Computed properties of Al5N2SbP2 (Cm)

This crystal was built from Ga5N2As3 (Imm2; itself made from GaAs by substitution) by replacing Ga by Al, then replacing As by P, then replacing 33.3% of the P by Sb in an ordered pattern.

Method
r2SCAN: meta-GGA DFT (our DFT code), gave the structure
PBEsol: plane-wave DFT (our DFT code), relaxed for itself
MACE-MPA-0: machine-learned potential, relaxed for itself

Computing times, on virtual CPUs of a shared AMD EPYC server
Method | k-points | One run
r2SCAN (our DFT code) | 9×9×9 | 3.9 min on 1 CPU
PBEsol (our DFT code) | 9×9×9 | 2.2 min on 1 CPU
r2SCAN+D4 (VASP) | 9×9×9 | not given
SCAN+rVV10 (VASP) | 9×9×9 | not given
HISS (our DFT code) | 9×9×9 | 75 s on 12 CPUs
HSE06 (VASP) | 8×8×8 | not given
MACE-MPA-0 | n/a | under 1 s on 1 CPU
One run is the wall time to compute the 10-atom cell from scratch, at fixed geometry with those k-points, plus any analysis of its bands, orbitals and charges, which differs between methods. HSE06 (VASP) takes its exact exchange from every second k-point along each axis.

The formation energy's elemental references include orthorhombic P. The density of states is a broadened average over interpolated bands, and can be 20% or more from the value at the Fermi level itself.

Properties
Formation energy (eV/atom): r2SCAN gives −0.701, PBEsol gives −0.597, MACE-MPA-0 gives −0.637
Volume per atom (Å³): r2SCAN gives 16.84, PBEsol gives 16.72, MACE-MPA-0 gives 16.93
Bulk modulus (GPa): MACE-MPA-0 gives 99
Density of states within 0.4 eV of E_F (states/eV per atom): r2SCAN gives 0.09, PBEsol gives 0.11

It has no band gap in r2SCAN. It has none in HISS or HSE06 either.

Stability
At 0 K, r2SCAN finds no imaginary vibration at the zone centre, though MACE-MPA-0 finds it unstable, with imaginary vibration in a supercell of 80 atoms (down to 45i cm⁻¹). Its r2SCAN energy of mixing from Al5N2P3 and Al5N2Sb3 in the Imm2 structure is +15 meV/atom.

Structure
The crystal is monoclinic (Cm). Its primitive cell in extended XYZ format, in Å:
10
Lattice="-3.571 0 0 0 -0.0038 -5.1079 1.7855 -9.2348 -2.5607" pbc="T T T"
N 0 -1.585 -3.807
N -1.785 -7.594 -6.416
Al -1.785 -9.23 -7.447
Al -1.785 -6.105 -2.486
Al -1.785 -1.614 -2.891
Al 0 -7.447 -5.445
Al 0 -3.318 -4.602
Sb -1.785 -3.72 -1.346
P 0 -9.169 -3.836
P 0 -5.647 -3.906